Crystal record: Li2InScSSe3 (P1)

Li2InScSSe3 was built from Cu2InAlSSe3 (P1) by replacing Cu by Li, then replacing Al by Sc.

We optimised the atoms and lattice with plane-wave HSE06 in VASP. For comparison we relaxed it with r2SCAN (VASP) and the machine-learned potential PET-OMat-S.

Computing times, on virtual CPUs of a shared Intel Xeon server
Method | k-points | One run
HSE06 (VASP) | 3×3×3 | not given
r2SCAN (VASP) | 5×5×4 | not given
MS2 (GPAW) | 5×5×4 | 3.3 min on 6 CPUs
TASK (VASP) | 5×5×4 | not given
PBE0 (VASP) | 3×3×3 | not given
PET-OMat-S | n/a | under 1 s on 1 CPU
One run is the wall time to compute the 8-atom cell from scratch, at fixed geometry with those k-points, plus any analysis of its bands, orbitals and charges, which differs between methods. Semilocal runs correct the energies, forces and stresses of HSE06 (VASP) for a coarse k-mesh, and a single run's time leaves them out.

The formation energy's elemental references include the S8 molecule. The HSE06 k-mesh is coarse, which can put its gap about 0.05 eV off.

Property | Method and value
Band gap (eV) | HSE06 gives 3.26, r2SCAN gives 2.59
Formation energy (eV/atom) | HSE06 gives −1.334, r2SCAN gives −1.382, PET-OMat-S gives −1.180
Volume per atom (Å³) | HSE06 gives 25.47, r2SCAN gives 25.44, PET-OMat-S gives 26.05
Bulk modulus (GPa) | PET-OMat-S gives 31
Harmonic-mean electron mass (m_e) | HSE06 gives 0.735, r2SCAN gives 0.800

In HSE06 the gap is indirect.

At 0 K, PET-OMat-S finds no imaginary vibration in a supercell of 64 atoms.

The crystal is triclinic (P1). Its primitive cell in JSON:
{"lattice_angstrom": [[5.9415, 0.0161, -0.0174], [-0.0007, 5.9075, -0.0069], [-2.9662, -2.9447, 5.8163]], "species": ["Sc", "S", "Li", "Li", "Se", "Se", "Se", "In"], "fractional": [[0.4763, 0.476, 0.9942], [0.3626, 0.3542, 0.2369], [0.9965, 0.9968, 0.9998], [0.2364, 0.7125, 0.4762], [0.1086, 0.6126, 0.7406], [0.6049, 0.1021, 0.7405], [0.8541, 0.853, 0.2336], [0.7265, 0.2343, 0.4875]]}